Relaxed structures: CaLa2Cu4Si4

One point defect at a time was put into CaLa2Cu4Si4: La-on-Cu antisite (4-fold site); La vacancy. The perfect cell has 33 atoms. Its lattice was held, and the atoms relaxed.

CaLa2Cu4Si4 (Immm), relaxed in r2SCAN:
{"group": "Immm", "cell": {"a": 4.134, "b": 4.243, "c": 23.879}, "sites": [["Ca", "2a", 0, 0, 0], ["Cu", "4i", 0, 0, 0.2496], ["Cu", "4j", 0, 0.5, 0.0963], ["La", "4j", 0, 0.5, 0.3489], ["Si", "4i", 0, 0, 0.4504], ["Si", "4j", 0, 0.5, 0.1973]]}

CaLa2Cu4Si4 (Immm), relaxed in PBEsol:
{"group": "Immm", "cell": {"a": 4.106, "b": 4.173, "c": 23.729}, "sites": [["Ca", "2a", 0, 0, 0], ["Cu", "4i", 0, 0, 0.2495], ["Cu", "4j", 0, 0.5, 0.0965], ["La", "4j", 0, 0.5, 0.3491], ["Si", "4i", 0, 0, 0.4503], ["Si", "4j", 0, 0.5, 0.1972]]}

A neutral La-on-Cu antisite (4-fold site) in CaLa2Cu4Si4 (Immm), 33-atom cell, relaxed in r2SCAN:
33
Lattice="4.1342 4.2429 0 8.2685 -4.2429 0 -2.0671 -2.1214 -11.9394" pbc="T T T"
Ca -2.056 -2.116 -11.929
Ca 2.056 -2.127 -11.929
Ca 6.201 -2.121 -11.927
Si 4.134 -4.243 -10.758
Si 0.023 0.022 -10.776
Si 4.111 -0.022 -10.776
Cu 6.208 -4.28 -9.71
Cu 2.067 0 -9.651
Cu 6.195 0.037 -9.71
La 8.26 -2.171 -8.473
La 4.143 -2.072 -8.473
La 0 -2.121 -8.42
Si 6.184 -4.566 -7.389
Si 6.219 0.323 -7.389
Si 2.067 0 -7.283
La 6.201 -2.121 -6.107
Cu 2.015 -1.992 -5.958
Cu 0.046 -0.073 -5.97
Cu 8.269 0 -5.971
Cu 4.089 0.073 -5.97
Cu 2.119 1.992 -5.958
Si 4.134 2.121 -4.67
Si 3.903 -2.14 -4.52
Si 8.499 -2.103 -4.52
La 2.067 0 -3.509
La 6.165 -0.025 -3.503
La 10.372 0.025 -3.503
Cu 4.134 2.121 -2.293
Cu 4.121 -2.137 -2.193
Cu 8.282 -2.106 -2.193
Si 2.095 2.136 -1.166
Si 6.173 2.107 -1.166
Si 6.201 -2.121 -1.148

A neutral La-on-Cu antisite (4-fold site) in CaLa2Cu4Si4 (Immm), 33-atom cell, relaxed in PBEsol:
33
Lattice="4.1064 4.1734 0 8.2129 -4.1734 0 -2.0532 -2.0867 -11.8643" pbc="T T T"
Ca -2.039 -2.084 -11.859
Ca 2.039 -2.09 -11.859
Ca 6.16 -2.087 -11.853
Si 4.106 -4.173 -10.685
Si 8.234 -4.144 -10.705
Si 4.085 -0.029 -10.705
Cu 6.167 -4.223 -9.656
Cu 6.153 0.05 -9.656
Cu 2.053 0 -9.587
La 0 -2.087 -8.375
La 8.177 -2.13 -8.401
La 4.143 -2.044 -8.401
Si 6.142 -4.49 -7.353
Si 6.178 0.316 -7.353
Si 2.053 0 -7.242
La 6.16 -2.087 -6.035
Cu 1.993 -1.971 -5.924
Cu 0.045 -0.056 -5.927
Cu 8.213 0 -5.928
Cu 4.061 0.056 -5.927
Cu 2.114 1.971 -5.924
Si 4.106 2.087 -4.636
Si 3.86 -2.108 -4.493
Si 8.46 -2.065 -4.493
La 2.053 0 -3.478
La 6.118 -0.047 -3.487
La 10.308 0.047 -3.487
Cu 4.106 2.087 -2.285
Cu 4.093 -2.11 -2.183
Cu 8.227 -2.063 -2.183
Si 2.084 2.111 -1.168
Si 6.129 2.062 -1.168
Si 6.16 -2.087 -1.141

A neutral La vacancy in CaLa2Cu4Si4 (Immm), 33-atom cell, relaxed in r2SCAN:
32
Lattice="4.1342 4.2429 0 8.2685 -4.2429 0 -2.0671 -2.1214 -11.9394" pbc="T T T"
Ca 6.217 -2.113 -11.886
Ca 10.32 -2.129 -11.886
Si 4.134 0 -10.767
Si 4.131 -4.155 -10.749
Si 0.004 -0.088 -10.749
Cu 6.201 -4.243 -9.598
Cu 2.054 -0.028 -9.615
Cu 6.214 0.028 -9.615
La -0.028 -2.105 -8.344
La 4.163 -2.138 -8.344
Si 6.201 -4.243 -7.217
Si 2.054 0.001 -7.222
Si 6.214 -0.001 -7.222
Cu 8.262 -4.186 -5.984
Cu 2.067 -2.121 -5.982
Cu 6.264 -2.129 -6.023
Cu 10.273 -2.114 -6.023
Cu 8.275 -0.057 -5.984
Cu 4.134 0 -5.967
Si 4.143 -2.125 -4.746
Si 8.268 -2.121 -4.698
Si 4.126 2.125 -4.746
La 2.068 0.005 -3.619
La 6.201 -0.005 -3.619
La 10.336 0 -3.608
Cu 4.143 -2.145 -2.309
Cu 8.268 -2.121 -2.288
Cu 4.126 2.145 -2.309
Si 6.208 -2.126 -1.157
Si 10.329 -2.117 -1.157
Si 6.201 2.121 -1.195
Ca 4.134 0 -0.006

A neutral La vacancy in CaLa2Cu4Si4 (Immm), 33-atom cell, relaxed in PBEsol:
32
Lattice="4.1064 4.1734 0 8.2129 -4.1734 0 -2.0532 -2.0867 -11.8643" pbc="T T T"
Ca 6.172 -2.079 -11.82
Ca 10.254 -2.094 -11.82
Si 4.102 -4.085 -10.675
Si 0.004 -0.088 -10.675
Si 4.106 0 -10.696
Cu 2.044 -0.03 -9.553
Cu 6.169 0.03 -9.553
Cu 6.16 -4.173 -9.539
La -0.022 -2.073 -8.299
La 4.129 -2.1 -8.299
Si 6.16 -4.173 -7.18
Si 2.039 0.005 -7.181
Si 6.174 -0.005 -7.181
Cu 6.208 -2.095 -5.978
Cu 10.218 -2.079 -5.978
Cu 8.204 -4.133 -5.937
Cu 2.053 -2.087 -5.947
Cu 4.106 0 -5.929
Cu 8.221 -0.04 -5.937
Si 4.113 -2.089 -4.709
Si 8.213 -2.087 -4.667
Si 4.1 2.089 -4.709
La 2.054 0.006 -3.586
La 6.159 -0.006 -3.586
La 10.266 0 -3.579
Cu 4.114 -2.108 -2.3
Cu 8.213 -2.087 -2.279
Cu 4.099 2.108 -2.3
Si 6.165 -2.093 -1.156
Si 10.261 -2.08 -1.156
Si 6.16 2.087 -1.193
Ca 4.106 0 -0.012
